Relaxed structures from a DFT study of Fe on Si's site in Si3N4 (P31c)

They can include metastable forms and reference structures, such as a clean host or a free molecule. Learned potentials proposed many of the starting structures, and made any amorphous part.

A periodic cell (FeN48Si35, charge +1, net moment 3 μB), relaxed in HSE06:
84
Lattice="3.8763 -6.7139 5.6197 -7.7525 0 5.6197 -3.8763 -6.7139 -5.6197" pbc="T T T"
N -3.871 -6.74 -3.979
N -2.651 -8.862 -2.594
N -6.336 -6.692 -2.594
N -2.633 -4.598 -2.606
N -1.675 -11.201 -1.325
N -5.013 -9.342 -1.267
N -8.786 -6.407 -1.271
N -1.038 -6.388 -1.284
N -5.575 -4.403 -1.271
N -1.163 -2.621 -1.274
Si -3.554 -8.407 -1.19
N -3.88 -6.71 -1.177
Si -5.514 -6.139 -1.168
Si -2.577 -5.578 -1.172
Fe -1.277 -10.01 -0.039
Si -6.173 -9.6 0.004
Si -7.974 -7.27 0
Si -0.239 -7.156 0.022
Si -5.226 -3.278 0.006
Si -2.308 -2.889 0.005
N -2.584 -8.761 0.211
N -6.331 -6.742 0.216
N -2.677 -4.577 0.217
N -5.55 -9.026 1.532
N -8.787 -7.015 1.528
N -1.03 -6.995 1.548
N -5.038 -4.099 1.533
N -1.684 -2.325 1.537
Si 0.324 -11.766 1.643
N -1.173 -10.871 1.57
Si -10.302 -7.855 1.632
Si -5.508 -7.291 1.64
Si -3.564 -5.006 1.647
Si -1.633 -0.595 1.65
Si -2.554 -7.812 1.67
N -3.878 -6.708 1.655
N -3.889 -11.197 2.504
N -7.757 -4.476 2.494
N 0.006 -4.483 2.512
Si -4.106 -12.886 2.814
Si -2.335 -10.55 2.832
Si -5.236 -10.161 2.801
Si -7.977 -6.158 2.799
Si -0.222 -6.162 2.838
Si -6.182 -3.83 2.804
Si 1.573 -3.832 2.781
Si -9.099 -3.44 2.818
Si -1.345 -3.444 2.816
N -6.518 -11.314 3.028
N -2.675 -8.858 3.025
N -6.337 -6.694 3.027
N 1.41 -6.728 3.026
N -2.62 -4.604 3.03
N -6.554 -2.148 3.019
N -5.042 -9.332 4.335
N -5.559 -4.402 4.331
Si -6.443 -12.318 4.438
N -1.033 -6.412 4.354
Si 2.251 -6.218 4.449
Si -5.502 -6.129 4.44
Si -3.559 -8.411 4.455
N -3.879 -6.717 4.457
Si -2.563 -5.591 4.458
Si -7.428 -1.725 4.452
N -0.004 -8.958 5.315
N -7.729 -8.866 5.314
N -3.867 -2.239 5.309
Si -6.135 -9.618 5.628
Si -0.232 -7.277 5.629
Si -5.211 -3.28 5.607
N -6.595 -11.274 5.815
N -2.63 -8.83 5.835
N 1.42 -6.764 5.841
N -6.333 -6.712 5.839
N -2.669 -4.574 5.837
N -6.493 -2.13 5.833
N -5.572 -9.03 7.149
N -5.034 -4.106 7.138
N -1.035 -7.022 7.157
Si -2.563 -7.842 7.262
Si -5.506 -7.291 7.256
N -3.88 -6.719 7.266
Si -3.562 -5.018 7.255
N -3.865 -6.74 10.078
